Computed properties of AlB4Sb5 (R3m)

This crystal was modelled from AlB4N5 (R3m; itself made from BN by substitution) by replacing N by Sb.

How was it computed?
We optimised the atoms and lattice with plane-wave PBE in VASP, keeping the symmetry. For comparison we relaxed it with the machine-learned potential PET-MAD-S 1.6.

Computing times, on virtual CPUs of a shared server
Method | k-points | One run
PBE (VASP) | 9×9×9 | 3.9 min on 2 CPUs
MS2 (VASP) | 9×9×9 | 9.1 min on 4 CPUs
PET-MAD-S 1.6 | n/a | under 1 s on 1 CPU
One run is the wall time to compute the 10-atom cell from scratch, at fixed geometry with those k-points, plus any analysis of its bands, orbitals and charges, which differs between methods.

The density of states is a broadened average over interpolated bands, and can be 20% or more from the value at the Fermi level itself.

Where are the atoms?
The crystal is trigonal (R3m). Its primitive cell in extended XYZ format, in Å:
10
Lattice="1.9131 3.3135 0 -1.9131 3.3135 0 0 -2.209 16.1028" pbc="T T T"
B 0 2.209 12.596
B 0 0 9.574
B 0 4.418 6.545
B 0 2.209 3.519
Sb 0 2.209 14.891
Sb 0 0 11.865
Sb 0 4.418 8.837
Sb 0 2.209 5.812
Sb 0 0 2.771
Al 0 0 0.079

What does the calculation predict?
Property | Method and value
Formation energy (eV/atom) | PBE gives 0.383, PET-MAD-S 1.6 gives 0.307
Volume per atom (Å³) | PBE gives 20.42, PET-MAD-S 1.6 gives 20.01
Bulk modulus (GPa) | PET-MAD-S 1.6 gives 85
Density of states at E_F (states/eV per atom) | PBE gives 0.11

It has no band gap in PBE.

What is known of its stability?
At 0 K, PET-MAD-S 1.6 finds no imaginary vibration in a supercell of 40 atoms. In PBE it is unstable against its elements.